Cubic ZrTi3Ni4Sn4 from first principles

This crystal was derived from TiNiSn (F-43m) by replacing 25% of the Ti by Zr in an ordered pattern.

We optimised the atoms and lattice with plane-wave PBEsol in VASP, keeping the symmetry. For comparison we relaxed it with the machine-learned potential PET-OMAD-S and PBE (GPAW).

Computing times, on virtual CPUs of a shared server
Method | k-points | Work | Runs | Total CPU time
PBEsol (VASP) | 4×4×4 | 5 cells of 12 atoms, relaxed, with phonons, elastic constants and thermal expansion | 167 | 85 h
PET-OMAD-S | n/a | 5 cells of 12 atoms, relaxed, with phonons, elastic constants and thermal expansion | 146 | 1.3 min
This crystal was computed as one of a series. A total includes any relaxation, mostly from another method's geometry, and further runs for band edges, spin states, other properties or references, whose cells and meshes can differ.

The properties listed below are for a state with no moment on Ni. The thermal expansion is from quasi-harmonic theory to first order, for the perfect crystal. Against 85 measured crystals, PBEsol's mean coefficient was typically 8% off in insulators and 12% in metals, mostly too low, and one time in ten a quarter off or more. The phonons were computed in supercells, with k-meshes of their own. The learned potential's expansion is only a rough guide: typically 10% off PBEsol's, and at times a third or more.

The crystal is cubic (P-43m). Its primitive cell in POSCAR format:
ZrTi3Ni4Sn4
1.0
-5.9244 0 0
0 0 5.9244
0 5.9244 0
Zr Ti Ni Sn
1 3 4 4
Direct
0 0 0
0 0.5 0.5
0.5 0 0.5
0.5 0.5 0
0.2536 0.7464 0.7464
0.2536 0.2536 0.2536
0.7464 0.7464 0.2536
0.7464 0.2536 0.7464
0.5 0.5 0.5
0.5 0 0
0 0.5 0
0 0 0.5

Method | Band gap (eV) | Formation energy (eV/atom) | Volume per atom (Å³) | Mean linear thermal expansion coefficient at 300 K (10⁻⁶/K)
PBEsol | 0.45 | −0.620 | 17.33 | 8.44
PET-OMAD-S | n/a | n/a | 17.33 | 9.30
PBE | 0.46 | −0.573 | 17.98 | n/a

In PBEsol the gap is direct in this ordered cell; the valence edge is mainly Ti d; the conduction edge is mainly Ni d and Ti d.

At 0 K, PBEsol finds no imaginary vibration at the zone centre. Its PBEsol energy of mixing from TiNiSn and ZrNiSn in the F-43m structure is +14 meV/atom.